Computed properties of Co5Pd2Ni5 (C2/m)

The starting structure is a calculated one from the Alexandria database (agm005666417).

How was it computed?
We optimised the atoms and lattice with plane-wave r2SCAN in VASP, keeping the symmetry. We then ran SOGGA (VASP) on the result. For comparison we relaxed it with PBEsol (VASP) and the machine-learned potential PET-OMat-S.

Computing times, on virtual CPUs of a shared Intel Xeon server
Method | k-points | One run
r2SCAN (VASP) | 10×10×5 | 23 min on 16 CPUs
PBEsol (VASP) | 10×10×5 | 3.8 min on 16 CPUs
SOGGA (VASP) | 10×10×5 | 7.7 min on 8 CPUs
PET-OMat-S | n/a | under 1 s on 1 CPU
One run is the wall time to compute the 12-atom cell from scratch, at fixed geometry with those k-points, plus any analysis of its bands, orbitals and charges, which differs between methods.

r2SCAN tends to overstate a metal's moments. SOGGA is a GGA for solids, which keeps the gradient expansion to second order. The density of states is a broadened average over interpolated bands, and can be 20% or more from the value at the Fermi level itself. The spins were started parallel, and another order may lie lower.

What does the calculation predict?
Formation energy (eV/atom): r2SCAN gives 0.009, PBEsol gives 0.032, PET-OMat-S gives 0.026
Spin moment per atom (μB): r2SCAN gives 1.14, PBEsol gives 1.04, SOGGA gives 1.06
Volume per atom (Å³): r2SCAN gives 11.45, PBEsol gives 11.15, PET-OMat-S gives 11.62
Bulk modulus (GPa): PET-OMat-S gives 181
Density of states within 0.4 eV of E_F (states/eV per atom): r2SCAN gives 0.87, PBEsol gives 1.16, SOGGA gives 1.18

It has no band gap in r2SCAN, and the states at the Fermi level are mainly Co d and Ni d.

What is known of its stability?
At 0 K, PET-OMat-S finds no imaginary vibration in a supercell of 48 atoms.

Where are the atoms?
The crystal is monoclinic, C2/m (No. 12), with a = 10.521 Å, b = 3.635 Å, c = 8.004 Å, β = 116.2°. Its sites are Co 2a (0, 0, 0), 4i (0.0903, 0, 0.765), 4i (0.2521, 0, 0.239); Ni 2d (0, 1/2, 1/2), 4i (0.6671, 0, 0.001), 4i (0.5766, 0, 0.236); Pd 4i (0.1600, 0, 0.499).